Relaxed structures: VPtS4

In VPtS4, every V atom was replaced by Hf, Ta or W. Each began in the structure of VPtS4, and the atoms and the lattice relaxed within its symmetry.

VPtS4 (P2/m), spin-polarized, unstable to distortion according to a learned potential, relaxed in r2SCAN+rVV10 (VASP):
{"group": "P2/m", "cell": {"a": 5.362, "b": 3.43, "c": 5.995, "beta": 90.21}, "sites": [["Pt", "1a", 0, 0, 0], ["S", "2m", 0.2486, 0, 0.6669], ["S", "2n", 0.2444, 0.5, 0.1685], ["V", "1f", 0, 0.5, 0.5]]}

HfPtS4 (P2/m), relaxed in r2SCAN+rVV10 (VASP):
{"group": "P2/m", "cell": {"a": 5.799, "b": 3.593, "c": 5.935, "beta": 91.69}, "sites": [["Hf", "1f", 0, 0.5, 0.5], ["Pt", "1a", 0, 0, 0], ["S", "2m", 0.2529, 0, 0.6799], ["S", "2n", 0.2373, 0.5, 0.1489]]}

TaPtS4 (P2/m), unstable to distortion according to a learned potential, relaxed in r2SCAN+rVV10 (VASP):
{"group": "P2/m", "cell": {"a": 5.693, "b": 3.512, "c": 6.006, "beta": 90.31}, "sites": [["Pt", "1a", 0, 0, 0], ["S", "2m", 0.2484, 0, 0.6733], ["S", "2n", 0.2375, 0.5, 0.1639], ["Ta", "1f", 0, 0.5, 0.5]]}

TaPtS4 (P2/m), held on the lattice of VPtS4, relaxed in r2SCAN+rVV10 (VASP):
{"group": "P2/m", "cell": {"a": 5.362, "b": 3.43, "c": 5.995, "beta": 90.21}, "sites": [["Pt", "1a", 0, 0, 0], ["S", "2m", 0.2659, 0, 0.6734], ["S", "2n", 0.2532, 0.5, 0.1651], ["Ta", "1f", 0, 0.5, 0.5]]}

TaPtS4 (P2/m), held on the lattice of VPtS4, relaxed in rev-vdW-DF2 (VASP):
{"group": "P2/m", "cell": {"a": 5.28, "b": 3.421, "c": 5.999, "beta": 90.05}, "sites": [["Pt", "1a", 0, 0, 0], ["S", "2m", 0.2741, 0, 0.6712], ["S", "2n", 0.26, 0.5, 0.1651], ["Ta", "1f", 0, 0.5, 0.5]]}
